Relaxed structures: MoCo2B4

Films of MoCo2B4 with (001) faces were cut to different thicknesses. Each has the bulk's composition, and bare surfaces. The in-plane lattice was held at the bulk's, and all atoms relaxed.

MoCo2B4 (Immm), relaxed in PBE (GPAW):
{"group": "Immm", "cell": {"a": 3.024, "b": 3.068, "c": 12.445}, "sites": [["B", "4i", 0, 0, 0.3487], ["B", "4j", 0, 0.5, 0.0745], ["Co", "4i", 0, 0, 0.1854], ["Mo", "2b", 0, 0.5, 0.5]]}

The (001) surface of MoCo2B4 (Immm), 6.2 Å film, relaxed in PBE (GPAW):
7
Lattice="3.0679 0 0 0 3.0239 0 0 0 17.6104" pbc="T T F"
Co 1.534 1.512 6.569
B 0 0 6.882
B 0 1.512 7.858
Mo 1.534 0 8.805
B 0 1.512 9.752
B 0 0 10.728
Co 1.534 1.512 11.041

The (001) surface of MoCo2B4 (Immm), 12.4 Å film, relaxed in PBE (GPAW):
14
Lattice="3.0679 0 0 0 3.0239 0 0 0 23.8239" pbc="T T F"
Co 1.534 1.512 6.576
B 0 0 6.862
B 0 1.512 7.847
Mo 1.534 0 8.805
B 0 1.512 9.721
B 0 0 10.674
Co 1.534 1.512 11.115
Co 0 0 12.708
B 1.534 1.512 13.149
B 1.534 0 14.103
Mo 0 1.512 15.019
B 1.534 0 15.977
B 1.534 1.512 16.962
Co 0 0 17.248

The (001) surface of MoCo2B4 (Immm), 18.6 Å film, relaxed in PBE (GPAW):
21
Lattice="3.0679 0 0 0 3.0239 0 0 0 30.0374" pbc="T T F"
Co 1.534 1.512 6.572
B 0 0 6.856
B 0 1.512 7.841
Mo 1.534 0 8.799
B 0 1.512 9.714
B 0 0 10.668
Co 1.534 1.512 11.112
Co 0 0 12.713
B 1.534 1.512 13.133
B 1.534 0 14.091
Mo 0 1.512 15.019
B 1.534 0 15.947
B 1.534 1.512 16.904
Co 0 0 17.324
Co 1.534 1.512 18.925
B 0 0 19.37
B 0 1.512 20.323
Mo 1.534 0 21.238
B 0 1.512 22.196
B 0 0 23.181
Co 1.534 1.512 23.466
